Relaxed structures from a DFT study of Na on Li's site in LiNbO3 (R3c)

They can include metastable forms and reference structures, such as a clean host or a free molecule. Learned potentials proposed many of the starting structures, and made any amorphous part.

A periodic cell (Li37NaNb38O114, charge +2), relaxed in r2SCAN:
190
Lattice="7.7065 10.3818 4.6279 12.8441 -1.4831 -4.6279 -5.1376 11.8649 -4.6279" pbc="T T T"
O 8.323 11.993 -8.216
O 8.355 8.971 -7.72
O 6.091 10.493 -7.658
Li 5.082 8.886 -6.961
Li 10.235 8.929 -6.963
Li 7.652 13.441 -6.931
Nb 7.616 10.307 -6.259
Nb 10.282 5.953 -6.238
Nb 2.556 10.344 -6.215
Nb 10.272 14.832 -6.233
O 9.347 10.232 -5.457
O 12.169 3.089 -5.39
O 6.823 5.758 -5.369
O 11.948 5.79 -5.36
O 4.458 7.472 -5.357
O 9.562 7.478 -5.377
O 11.823 9.031 -5.392
O -0.84 10.18 -5.381
O 4.257 10.189 -5.371
O 1.905 11.913 -5.357
O 7.039 11.924 -5.43
O 12.156 11.927 -5.359
O 9.262 13.45 -5.403
O 11.943 14.643 -5.358
O 6.803 14.669 -5.355
O 9.58 16.368 -5.354
O 11.798 17.913 -5.373
O 9.297 4.566 -5.348
O 1.588 8.987 -5.345
O 6.724 8.989 -5.333
O 4.136 13.475 -5.333
O 12.481 0.403 -4.67
Li 10.259 11.862 -4.657
Li 10.31 2.967 -4.62
Li 2.556 7.404 -4.618
Li 7.707 7.403 -4.581
Li 12.828 7.443 -4.623
Li 0.067 11.827 -4.644
Li 5.146 11.861 -4.628
Li 7.698 16.314 -4.617
Li 12.83 16.306 -4.63
Nb -2.397 13.408 -4.122
Nb 10.259 8.915 -3.953
Nb 10.229 0.033 -3.865
Nb 7.77 4.463 -3.944
Nb 12.824 4.469 -3.909
Nb -0.017 8.887 -3.919
Nb 5.101 8.896 -3.893
Nb 2.573 13.327 -3.907
Nb 7.706 13.326 -3.938
Nb 12.854 13.336 -3.916
Nb 15.423 17.742 -3.933
Nb 10.256 17.789 -3.921
O 5.838 1.551 -3.058
O 3.58 3.082 -3.075
O 6.033 4.299 -3.076
O 3.266 6.003 -3.061
O 8.398 6.006 -3.053
O 13.522 6.019 -3.056
O 11.248 7.571 -3.059
O -1.698 8.718 -3.053
O 8.587 8.733 -3.061
O 13.723 8.736 -3.059
O 0.647 10.45 -3.06
O 5.826 10.433 -3.051
O 16.09 10.438 -3.065
O 10.941 10.455 -3.077
O 8.7 11.979 -3.054
O 6.027 13.142 -3.067
O 0.867 13.165 -3.069
O -1.915 14.892 -3.056
O 8.377 14.871 -3.055
O 10.949 19.358 -3.069
O 8.595 -0.159 -3.02
O 10.89 1.588 -2.994
O 8.673 3.096 -3.02
O 13.827 3.122 -3.046
O 11.151 4.285 -3.038
O 0.995 7.54 -3.048
O 6.12 7.544 -3.039
O 3.434 8.741 -3.038
O -1.664 12.043 -3.044
O 3.549 11.974 -3.023
O 13.861 11.993 -3.012
O 16.346 13.147 -3.031
O 11.17 13.174 -3.046
O 3.26 14.871 -3.038
O 13.529 14.882 -3.045
O 1.003 16.434 -3.039
O 6.124 16.429 -3.035
O 11.27 16.445 -3.048
O 16.411 16.396 -3.049
O 3.47 17.618 -3.013
O 8.585 17.607 -3.045
O 13.732 17.62 -3.038
Li 10.269 14.833 -2.354
Li 7.702 1.481 -2.27
Li 15.385 5.917 -2.314
Li -0.003 6.017 -2.306
Li 5.149 5.977 -2.303
Li 10.278 5.959 -2.302
Li 2.542 10.388 -2.302
Li 7.712 10.385 -2.315
Li 12.839 10.387 -2.322
Li 0.001 14.836 -2.289
Li 5.149 14.806 -2.294
Li 15.422 14.798 -2.32
Li 7.726 19.257 -2.319
Nb 5.233 3.055 -1.688
Nb 0.191 3.17 -1.707
Nb 17.938 7.363 -1.66
Nb 5.205 20.718 -1.655
Nb 10.26 2.98 -1.574
Nb 2.561 7.418 -1.597
Nb 7.714 7.431 -1.602
Nb 12.84 7.413 -1.612
Nb 5.152 11.85 -1.601
Nb -0.016 11.878 -1.62
Nb 10.292 11.866 -1.618
Nb 15.456 11.851 -1.611
Nb 2.596 16.267 -1.588
Nb 7.709 16.294 -1.605
Nb 12.881 16.349 -1.636
O 2.069 0.11 -0.853
O 1.858 2.925 -0.874
O 4.471 4.519 -0.753
O 12.187 8.978 -0.754
O 17.197 11.635 -0.757
O 11.978 11.681 -0.76
O 11.876 14.941 -0.752
O 9.398 16.129 -0.757
O 1.596 20.319 -0.811
O 4.237 1.624 -0.725
O 6.832 2.803 -0.74
O 9.564 4.539 -0.717
O 1.568 6.068 -0.73
O 6.722 6.059 -0.737
O 11.84 6.059 -0.739
O 4.237 7.234 -0.745
O 14.511 7.245 -0.732
O 9.38 7.257 -0.721
O 1.872 8.97 -0.739
O 7.028 8.97 -0.725
O 17.508 9.008 -0.742
O 4.152 10.496 -0.726
O 9.297 10.517 -0.711
O 14.488 10.488 -0.718
O 1.658 11.69 -0.74
O 6.831 11.687 -0.726
O 4.489 13.385 -0.703
O 9.6 13.398 -0.723
O 14.781 13.389 -0.733
O 1.579 14.914 -0.726
O 6.739 14.922 -0.701
O 4.266 16.094 -0.712
O 1.901 17.77 -0.671
O 7.024 17.834 -0.726
O 4.158 19.438 -0.708
Li 12.891 13.32 -0.05
Li 2.595 4.529 0.033
Li 7.705 4.462 0.036
Li 5.14 8.882 -0.022
Li 10.312 8.909 -0.027
Li 15.444 8.866 0.004
Li 2.587 13.336 0.014
Li 7.737 13.325 -0.046
Li 5.145 17.767 0.002
Nb 10.403 14.85 0.629
Nb 5.145 5.907 0.698
Nb 10.263 5.91 0.707
Nb 2.538 10.382 0.685
Nb 7.717 10.377 0.703
Nb 12.881 10.375 0.687
Nb 5.188 14.8 0.739
O 5.801 7.488 1.525
O 11.197 10.185 1.527
O 3.464 5.74 1.574
O 10.981 7.475 1.562
O 3.538 9.023 1.587
O 8.692 9.031 1.615
O 13.854 9.019 1.594
O 6.057 10.205 1.605
O 8.634 14.724 1.56
O 5.835 16.362 1.592
O 8.346 11.919 1.669
O 6.158 13.437 1.693
Li 5.062 11.824 2.191
Li 10.306 11.825 2.203
Li 7.682 7.406 2.301
Na 7.712 10.225 4.311

A periodic cell (Li37NaNb38O114, charge +4), relaxed in r2SCAN:
190
Lattice="7.7065 10.3818 4.6279 12.8441 -1.4831 -4.6279 -5.1376 11.8649 -4.6279" pbc="T T T"
O 8.332 8.937 -7.654
O 8.57 11.714 -7.709
O 6.006 10.621 -7.59
Li 10.238 8.924 -6.967
Li 7.71 13.37 -6.96
Li 5.106 8.949 -6.93
Nb 10.244 5.948 -6.213
Nb 2.497 10.368 -6.172
Nb 7.684 10.416 -6.211
Nb 10.258 14.876 -6.196
O 9.266 4.561 -5.361
O 6.81 5.766 -5.364
O 11.932 5.758 -5.36
O 4.436 7.482 -5.369
O 1.503 9 -5.359
O 11.798 9.038 -5.388
O 6.675 9.052 -5.371
O -0.982 10.263 -5.354
O 12.135 11.937 -5.35
O 4.131 13.463 -5.368
O 9.273 13.495 -5.356
O 6.797 14.665 -5.372
O 11.821 17.982 -5.354
O 12.135 3.02 -5.348
O 9.555 7.475 -5.349
O 4.184 10.214 -5.336
O 9.348 10.23 -5.347
O 1.831 11.923 -5.314
O 7.007 11.956 -5.346
O 11.942 14.669 -5.338
O 9.581 16.411 -5.336
Li 7.68 7.445 -4.661
Li 12.831 16.322 -4.652
Li 10.279 2.966 -4.638
Li 12.805 7.439 -4.642
Li 2.534 7.453 -4.608
Li -0.073 11.9 -4.63
Li 5.122 11.867 -4.604
Li 10.256 11.888 -4.615
Li 7.714 16.326 -4.619
Na 15.181 20.742 -4.542
Nb 7.686 4.389 -3.963
Nb 12.844 4.485 -3.9
Nb -0.057 8.926 -3.913
Nb 5.122 8.9 -3.913
Nb 10.264 8.912 -3.923
Nb 2.542 13.338 -3.9
Nb 7.69 13.364 -3.918
Nb 12.834 13.357 -3.911
Nb -2.572 13.477 -3.908
Nb 10.264 17.836 -3.906
Nb 15.441 17.763 -3.936
Nb 10.025 0.031 -3.819
O 10.96 1.549 -3.105
O 3.555 3.131 -3.059
O 8.675 3.067 -3.057
O 11.159 4.264 -3.054
O 3.254 6.024 -3.07
O 8.401 5.964 -3.063
O 6.119 7.526 -3.07
O 11.261 7.544 -3.058
O 16.064 10.449 -3.061
O 0.629 10.466 -3.058
O -1.642 12.029 -3.109
O 13.528 14.896 -3.053
O 16.406 16.399 -3.057
O 11.265 16.47 -3.055
O 13.722 17.644 -3.06
O 10.935 19.414 -3.058
O 8.408 -0.089 -2.988
O 5.768 1.551 -3.04
O 13.847 3.118 -3.043
O 6.019 4.273 -3.049
O 13.531 6.011 -3.041
O 0.974 7.592 -3.05
O -1.728 8.71 -3.047
O 3.442 8.733 -3.042
O 8.586 8.715 -3.044
O 13.706 8.733 -3.048
O 5.817 10.442 -3.047
O 10.934 10.451 -3.039
O 3.551 11.995 -3.022
O 8.696 12.02 -3.035
O 13.843 12.001 -3.016
O 16.359 13.14 -3.019
O 0.865 13.199 -3.034
O 6.031 13.173 -3.018
O 11.158 13.185 -3.022
O -1.861 14.932 -3.016
O 3.252 14.886 -3.048
O 8.371 14.911 -3.043
O 0.994 16.447 -3.031
O 6.115 16.418 -3.048
O 3.469 17.609 -3.03
O 8.587 17.628 -3.039
Li 10.313 5.919 -2.37
Li 7.72 10.406 -2.442
Li 10.263 14.875 -2.429
Li 5.124 5.962 -2.295
Li 15.399 5.964 -2.293
Li -0.027 6.147 -2.303
Li 2.53 10.39 -2.318
Li 12.818 10.388 -2.323
Li 5.136 14.806 -2.286
Li 15.42 14.802 -2.334
Li 0.007 14.855 -2.262
Li 7.753 19.235 -2.326
Li 7.608 1.548 -2.222
Nb 0.191 3.338 -1.84
Nb 5.199 20.563 -1.832
Nb 7.744 7.28 -1.708
Nb 17.98 7.392 -1.665
Nb 12.903 16.407 -1.675
Nb 10.284 2.912 -1.644
Nb 5.129 2.999 -1.603
Nb 2.555 7.433 -1.613
Nb 12.82 7.417 -1.607
Nb 5.121 11.842 -1.605
Nb 15.415 11.834 -1.636
Nb -0.039 11.887 -1.619
Nb 10.278 11.882 -1.606
Nb 2.583 16.268 -1.584
Nb 7.703 16.337 -1.603
O 4.074 1.63 -0.767
O 9.557 4.486 -0.751
O 1.536 6.067 -0.754
O 6.949 8.893 -0.78
O 9.258 10.51 -0.75
O 11.89 14.947 -0.777
O 9.393 16.157 -0.759
O 1.647 20.411 -0.808
O 6.79 2.783 -0.73
O 1.647 2.893 -0.708
O 4.432 4.527 -0.721
O 6.704 6.037 -0.743
O 11.832 6.044 -0.745
O 4.218 7.224 -0.737
O 9.367 7.23 -0.738
O 14.499 7.252 -0.73
O 1.861 8.967 -0.728
O 12.156 8.971 -0.747
O 17.589 9.075 -0.731
O 4.125 10.495 -0.731
O 14.444 10.489 -0.716
O 17.139 11.65 -0.749
O 1.632 11.689 -0.738
O 6.829 11.666 -0.719
O 11.949 11.689 -0.734
O 4.49 13.374 -0.684
O 9.569 13.396 -0.67
O 14.74 13.394 -0.74
O 1.571 14.927 -0.721
O 6.719 14.958 -0.714
O 4.255 16.083 -0.687
O 1.901 17.802 -0.709
O 6.988 17.87 -0.742
O 4.131 19.44 -0.736
Li 7.675 13.35 -0.372
Li 10.283 8.91 -0.134
Li 7.659 4.415 0.029
Li 2.56 4.546 0.041
Li 15.298 8.848 0.036
Li 5.024 8.853 -0.035
Li 2.569 13.334 0
Li 12.878 13.301 -0.01
Li 5.13 17.761 0.028
Nb 7.604 10.142 0.492
Nb 10.217 5.791 0.622
Nb 10.471 14.896 0.55
Nb 5.124 5.914 0.713
Nb 2.512 10.383 0.686
Nb 12.855 10.374 0.693
Nb 5.179 14.811 0.731
O 5.797 7.504 1.539
O 8.698 8.956 1.499
O 11.159 10.164 1.534
O 8.63 14.857 1.545
O 3.457 5.777 1.601
O 10.997 7.411 1.557
O 13.801 9.005 1.597
O 3.546 9.059 1.598
O 6.043 10.235 1.552
O 5.835 16.341 1.605
O 8.589 11.817 1.68
O 6.225 13.385 1.667
Li 5.059 11.837 2.182
Li 10.544 11.849 2.234
Li 7.649 7.365 2.331
O 8.24 11.157 2.924
O 9.429 10.646 3.575

A periodic cell (Li37NaNb38O114, charge -1, atomic moments summing to 0.9 μB), relaxed in r2SCAN:
190
Lattice="7.7065 10.3818 4.6279 12.8441 -1.4831 -4.6279 -5.1376 11.8649 -4.6279" pbc="T T T"
O 8.383 8.922 -7.661
O 6.12 10.522 -7.655
O 8.643 11.689 -7.657
Li 5.142 8.902 -6.943
Li 10.28 8.893 -6.938
Li 7.711 13.335 -6.946
Nb 10.284 5.929 -6.239
Nb 2.579 10.389 -6.246
Nb 7.704 10.379 -6.246
Nb 10.276 14.832 -6.242
O 12.161 3.066 -5.362
O 9.288 4.565 -5.36
O 6.817 5.757 -5.364
O 11.957 5.767 -5.362
O 4.457 7.47 -5.361
O 9.588 7.467 -5.365
O 1.59 9.013 -5.365
O 6.72 9.015 -5.355
O 11.858 9.014 -5.361
O -0.849 10.182 -5.374
O 4.251 10.208 -5.359
O 9.386 10.192 -5.361
O 1.884 11.921 -5.357
O 7.03 11.918 -5.36
O 12.16 11.916 -5.363
O 4.147 13.47 -5.353
O 9.292 13.46 -5.362
O 6.821 14.653 -5.35
O 11.954 14.652 -5.359
O 9.581 16.362 -5.364
O 11.816 17.893 -5.376
Li 10.286 2.963 -4.612
Li 2.576 7.415 -4.622
Li 7.708 7.413 -4.616
Li 12.851 7.414 -4.619
Li 0.012 11.855 -4.618
Li 5.144 11.867 -4.619
Li 10.277 11.855 -4.619
Li 7.709 16.311 -4.617
Li 12.839 16.313 -4.623
Nb 10.264 0.009 -3.937
Nb 7.715 4.443 -3.93
Nb 12.839 4.429 -3.939
Nb 0.015 8.896 -3.928
Nb 5.147 8.901 -3.928
Nb 10.273 8.895 -3.931
Nb 2.58 13.34 -3.93
Nb 7.717 13.342 -3.925
Nb 12.845 13.35 -3.932
Nb -2.531 13.352 -3.918
Nb 10.289 17.797 -3.933
Nb 15.413 17.765 -3.919
O 5.828 1.538 -3.057
O 6.029 4.276 -3.063
O 3.264 5.989 -3.053
O 13.524 5.994 -3.056
O 1.003 7.525 -3.054
O 11.264 7.531 -3.051
O -1.669 8.716 -3.053
O 3.467 8.72 -3.052
O 13.736 8.723 -3.058
O 13.828 11.974 -3.057
O 11.167 13.167 -3.051
O 16.303 13.166 -3.055
O 3.264 14.881 -3.052
O 0.999 16.419 -3.051
O 6.134 16.426 -3.051
O 16.409 16.404 -3.051
O 8.6 17.607 -3.06
O 8.573 -0.169 -3.048
O 10.947 1.537 -3.007
O 3.556 3.077 -3.046
O 8.695 3.085 -3.042
O 13.84 3.076 -3.05
O 11.166 4.273 -3.032
O 8.39 5.984 -3.045
O 6.131 7.533 -3.045
O 8.597 8.718 -3.042
O 0.698 10.432 -3.043
O 5.83 10.438 -3.044
O 10.953 10.434 -3.042
O 16.106 10.432 -3.044
O -1.56 11.971 -3.041
O 3.567 11.978 -3.043
O 8.702 11.977 -3.043
O 0.899 13.163 -3.047
O 6.04 13.162 -3.046
O -1.852 14.893 -3.048
O 8.402 14.881 -3.048
O 13.533 14.884 -3.047
O 11.27 16.429 -3.046
O 3.46 17.619 -3.037
O 13.732 17.613 -3.041
O 10.966 19.333 -3.046
Li 7.708 1.482 -2.302
Li 0.003 5.944 -2.303
Li 5.143 5.932 -2.309
Li 10.274 5.929 -2.301
Li 15.399 5.917 -2.314
Li 2.58 10.376 -2.305
Li 7.711 10.377 -2.296
Li 12.84 10.374 -2.312
Li 0.015 14.825 -2.3
Li 5.148 14.824 -2.311
Li 10.282 14.827 -2.308
Li 15.415 14.82 -2.303
Li 7.73 19.263 -2.313
Nb 0.033 3.01 -1.654
Nb 5.155 2.969 -1.622
Nb 10.291 2.963 -1.617
Nb 2.576 7.413 -1.614
Nb 7.708 7.413 -1.617
Nb 12.846 7.399 -1.621
Nb 17.952 7.399 -1.649
Nb 0.007 11.861 -1.611
Nb 5.145 11.861 -1.607
Nb 10.285 11.863 -1.61
Nb 15.398 11.87 -1.622
Nb 2.574 16.296 -1.619
Nb 7.716 16.313 -1.617
Nb 12.847 16.312 -1.611
Nb 5.184 20.727 -1.637
O 2.056 0.072 -0.774
O 14.419 10.487 -0.75
O 1.622 20.43 -0.774
O 4.189 1.618 -0.716
O 1.669 2.782 -0.711
O 6.827 2.793 -0.739
O 4.447 4.504 -0.749
O 9.589 4.509 -0.725
O 6.712 6.039 -0.74
O 11.852 6.044 -0.736
O 1.589 6.052 -0.734
O 4.25 7.232 -0.741
O 9.381 7.238 -0.726
O 14.52 7.238 -0.734
O 7.014 8.944 -0.717
O 17.309 8.931 -0.698
O 1.888 8.959 -0.741
O 12.165 8.95 -0.747
O 4.154 10.496 -0.731
O 9.291 10.511 -0.71
O 19.443 10.663 -0.747
O 1.689 11.687 -0.733
O 6.819 11.683 -0.722
O 11.964 11.689 -0.743
O 17.039 11.705 -0.705
O 4.454 13.406 -0.742
O 9.59 13.402 -0.73
O 14.716 13.412 -0.742
O 1.577 14.932 -0.739
O 6.718 14.95 -0.743
O 11.855 14.941 -0.737
O 4.259 16.134 -0.746
O 9.395 16.135 -0.74
O 1.889 17.809 -0.713
O 7.029 17.849 -0.736
O 4.159 19.414 -0.712
Li 2.571 4.447 0.01
Li 7.711 4.448 0.008
Li 5.135 8.887 0.007
Li 10.287 8.893 0.001
Li 15.417 8.895 0.012
Li 2.575 13.345 0.009
Li 7.707 13.344 0.006
Li 12.846 13.344 0.008
Li 5.147 17.795 0.007
Nb 5.14 5.911 0.689
Nb 10.269 5.912 0.692
Nb 2.564 10.386 0.698
Nb 7.71 10.355 0.693
Nb 12.862 10.372 0.687
Nb 5.137 14.838 0.692
Nb 10.292 14.829 0.692
O 11.182 10.186 1.549
O 3.458 5.745 1.574
O 5.811 7.454 1.554
O 10.981 7.461 1.57
O 3.548 8.999 1.566
O 8.705 9.011 1.603
O 13.839 9.007 1.577
O 6.029 10.199 1.621
O 6.134 13.481 1.553
O 8.597 14.671 1.563
O 5.829 16.374 1.576
O 8.358 11.891 1.654
Li 7.676 7.409 2.323
Li 10.285 11.828 2.325
Li 5.164 11.882 2.331
Na 7.709 10.395 4.496

A periodic cell (Li37NaNb38O114, charge +3, atomic moments summing to 0.9 μB), relaxed in r2SCAN:
190
Lattice="7.7065 10.3818 4.6279 12.8441 -1.4831 -4.6279 -5.1376 11.8649 -4.6279" pbc="T T T"
O 8.315 11.979 -8.211
O 8.358 9.028 -7.748
O 6.09 10.507 -7.64
Li 5.072 8.898 -6.962
Li 10.247 8.951 -6.963
Li 7.613 13.493 -6.791
Nb 10.282 5.959 -6.244
Nb 2.552 10.321 -6.195
Nb 7.613 10.28 -6.235
Nb 10.275 14.815 -6.226
O 12.188 2.996 -5.35
O 9.306 4.55 -5.352
O 11.948 5.743 -5.366
O 6.841 5.758 -5.369
O 9.565 7.466 -5.36
O 11.826 9.02 -5.387
O -0.828 10.173 -5.369
O 4.262 10.172 -5.369
O 9.352 10.212 -5.446
O 7.052 11.916 -5.423
O 9.263 13.439 -5.391
O 11.949 14.628 -5.354
O 11.797 17.891 -5.364
O 4.463 7.458 -5.345
O 1.591 8.963 -5.327
O 6.726 8.959 -5.322
O 1.922 11.897 -5.336
O 12.17 11.914 -5.347
O 4.142 13.462 -5.33
O 6.797 14.652 -5.349
O 9.583 16.35 -5.348
Li 10.266 11.847 -4.666
Li 10.332 2.926 -4.631
Li 2.556 7.391 -4.604
Li 7.712 7.398 -4.551
Li 12.824 7.419 -4.617
Li 0.126 11.783 -4.625
Li 5.153 11.853 -4.622
Li 7.697 16.299 -4.616
Li 12.843 16.281 -4.644
O 12.55 0.428 -4.517
Nb -2.247 13.404 -4.185
Nb 7.814 4.456 -3.965
Nb 12.828 4.441 -3.904
Nb -0.006 8.877 -3.908
Nb 5.101 8.886 -3.881
Nb 10.264 8.906 -3.942
Nb 2.586 13.327 -3.893
Nb 7.711 13.312 -3.918
Nb 12.863 13.328 -3.905
Nb 10.256 17.775 -3.916
Nb 15.446 17.781 -3.945
Nb 10.169 0.01 -3.83
O 5.856 1.552 -3.072
O 3.589 3.078 -3.061
O 6.052 4.311 -3.088
O 3.282 6.001 -3.065
O 11.254 7.557 -3.055
O 13.724 8.719 -3.053
O 0.661 10.439 -3.052
O 10.948 10.444 -3.07
O 16.094 10.424 -3.058
O 6.034 13.132 -3.055
O 0.889 13.161 -3.051
O -1.906 14.886 -3.059
O 13.541 14.883 -3.053
O 10.941 19.355 -3.071
O 8.545 -0.159 -2.996
O 10.892 1.562 -2.992
O 8.676 3.083 -3.012
O 13.823 3.084 -3.031
O 11.15 4.261 -3.037
O 8.407 5.996 -3.043
O 13.513 5.989 -3.048
O 1.003 7.532 -3.036
O 6.127 7.54 -3.026
O -1.689 8.717 -3.034
O 3.439 8.735 -3.021
O 8.592 8.724 -3.048
O 5.832 10.424 -3.046
O -1.621 12.031 -3.043
O 3.56 11.969 -3.013
O 8.704 11.967 -3.034
O 13.866 11.984 -2.999
O 16.36 13.132 -3.022
O 11.18 13.168 -3.036
O 3.273 14.868 -3.029
O 8.381 14.861 -3.05
O 1.008 16.426 -3.026
O 6.13 16.427 -3.029
O 11.28 16.441 -3.044
O 16.415 16.423 -3.046
O 3.473 17.612 -3.005
O 8.585 17.6 -3.042
O 13.752 17.638 -3.025
Li 10.278 14.835 -2.394
Li 10.295 5.948 -2.296
Li 15.374 5.9 -2.312
Li 5.16 6.002 -2.29
Li -0.011 6.061 -2.305
Li 2.546 10.38 -2.294
Li 7.713 10.377 -2.321
Li 12.842 10.37 -2.314
Li 0.023 14.831 -2.26
Li 5.156 14.803 -2.289
Li 15.434 14.789 -2.35
Li 7.724 19.244 -2.317
Li 7.693 1.47 -2.235
Nb 0.28 3.231 -1.817
Nb 5.288 3.093 -1.727
Nb 17.917 7.343 -1.658
Nb 12.922 16.378 -1.659
Nb 10.25 2.976 -1.569
Nb 2.564 7.401 -1.588
Nb 7.724 7.414 -1.594
Nb 12.837 7.403 -1.607
Nb 5.145 11.836 -1.595
Nb 15.46 11.835 -1.607
Nb -0.012 11.867 -1.611
Nb 10.306 11.856 -1.611
Nb 2.604 16.268 -1.574
Nb 7.723 16.294 -1.6
Nb 5.227 20.719 -1.649
O 1.887 2.885 -0.866
O 2.085 0.111 -0.809
O 11.989 11.668 -0.754
O 11.923 14.925 -0.762
O 9.418 16.12 -0.767
O 1.587 20.304 -0.804
O 4.345 1.585 -0.747
O 6.858 2.8 -0.739
O 4.483 4.501 -0.745
O 9.568 4.53 -0.707
O 1.572 6.041 -0.724
O 6.727 6.049 -0.726
O 11.834 6.049 -0.734
O 4.245 7.218 -0.739
O 14.512 7.226 -0.734
O 9.383 7.253 -0.706
O 1.875 8.946 -0.725
O 7.029 8.956 -0.705
O 12.192 8.964 -0.74
O 17.527 8.992 -0.717
O 4.162 10.479 -0.714
O 9.309 10.515 -0.685
O 14.494 10.471 -0.708
O 17.202 11.61 -0.747
O 1.67 11.67 -0.737
O 6.837 11.68 -0.719
O 4.496 13.372 -0.693
O 9.615 13.388 -0.707
O 14.795 13.379 -0.728
O 1.586 14.911 -0.718
O 6.738 14.924 -0.712
O 4.271 16.09 -0.7
O 1.922 17.771 -0.659
O 7.029 17.828 -0.716
O 4.171 19.443 -0.697
Li 7.729 13.33 -0.171
Li 12.935 13.284 -0.084
Li 2.605 4.511 0.049
Li 15.403 8.832 0.013
Li 5.132 8.854 -0.023
Li 10.328 8.905 -0.023
Li 2.593 13.329 0.013
Li 5.147 17.754 0.004
Li 7.715 4.459 0.062
Nb 10.49 14.854 0.577
Nb 5.145 5.893 0.707
Nb 10.271 5.905 0.717
Nb 2.536 10.374 0.687
Nb 7.707 10.356 0.691
Nb 12.892 10.368 0.698
Nb 5.198 14.793 0.742
O 5.798 7.476 1.533
O 11.203 10.182 1.545
O 8.658 14.784 1.524
O 3.461 5.724 1.578
O 10.978 7.474 1.575
O 3.54 9.01 1.594
O 13.847 9.005 1.612
O 6.07 10.2 1.638
O 5.838 16.359 1.595
O 8.686 9.045 1.654
O 8.334 11.885 1.75
O 6.186 13.44 1.691
Li 5.069 11.84 2.19
Li 10.308 11.817 2.161
Li 7.675 7.387 2.298
Na 7.667 10.282 4.007

A periodic cell (Li15NaNb16O48, charge +4), relaxed in r2SCAN:
80
Lattice="-5.1376 -8.8986 0 -10.2753 0 0 -5.1376 -2.9662 -9.2559" pbc="T T T"
Li -7.884 -7.441 -9.219
Li -10.138 -3.029 -9.228
Li -12.828 -7.391 -9.138
Nb -17.609 -10.283 -8.672
Nb -15.554 -6.101 -8.696
O -14.412 -2.997 -8.577
Nb -12.787 -10.343 -8.486
Nb -10.289 -5.873 -8.509
O -14.511 -4.197 -7.769
O -14.488 -10.551 -7.635
O -17.248 -8.786 -7.601
O -12.158 -8.794 -7.612
O -14.413 -7.206 -7.64
O -9.248 -7.24 -7.637
O -11.938 -6.084 -7.605
O -6.775 -6.016 -7.567
O -9.593 -4.339 -7.642
O -11.85 -2.775 -7.569
O -6.572 -2.765 -7.591
Li -7.73 -4.395 -7.056
Li -15.327 -8.876 -6.904
Li -12.726 -4.386 -6.854
Li -10.379 -8.611 -6.791
Nb -7.719 -7.414 -6.21
Nb -12.894 -7.335 -6.216
Nb -10.244 -2.933 -6.199
Nb -5.243 -3.022 -6.076
O -8.738 -8.758 -5.364
O -13.764 -3.087 -5.38
O -16.081 -10.3 -5.316
O -10.952 -10.3 -5.313
O -13.86 -8.735 -5.348
O -11.219 -7.593 -5.287
O -16.335 -7.545 -5.291
O -8.448 -5.856 -5.291
O -13.569 -5.81 -5.33
O -6.1 -4.411 -5.263
O -11.269 -4.294 -5.329
O -8.552 -3.124 -5.318
Li -12.886 -10.33 -4.709
Li -10.381 -5.937 -4.742
Li -7.711 -10.369 -4.621
Li -5.11 -5.959 -4.511
Nb -15.428 -8.862 -3.974
Nb -7.781 -4.546 -3.967
Nb -10.317 -8.876 -3.883
Nb -12.833 -4.416 -3.915
O -12.197 -2.868 -3.067
O -6.956 -2.945 -3.055
O -6.768 -9.088 -2.973
O -9.561 -7.321 -3.007
O -11.855 -5.78 -3.016
O -6.746 -5.765 -2.996
O -4.231 -4.641 -2.978
O -9.412 -4.509 -2.952
O -4.166 -1.338 -3.024
O -11.946 -9.048 -2.93
O -14.779 -7.36 -2.948
O -9.249 -1.262 -2.946
Li -12.866 -7.372 -2.623
Li -10.346 -2.818 -2.431
Li -7.65 -7.446 -2.278
Li -5.069 -2.991 -2.283
Nb -10.152 -5.883 -1.722
Nb -7.603 -1.737 -1.729
Nb -5.155 -5.831 -1.565
Nb -2.663 -1.504 -1.605
Na -15.482 -8.866 -1.187
O -11.239 -1.847 -0.76
O -8.315 -8.85 -0.659
O -11.171 -7.36 -0.736
O -6.305 -7.099 -0.744
O -5.848 -4.33 -0.681
O -3.608 -2.878 -0.715
O -8.715 -2.848 -0.707
O -6.005 -1.648 -0.704
O -8.678 -6.054 -0.626
O -11.078 -4.516 -0.613
O -13.87 -6.274 -0.469
O -13.423 -8.98 -0.424
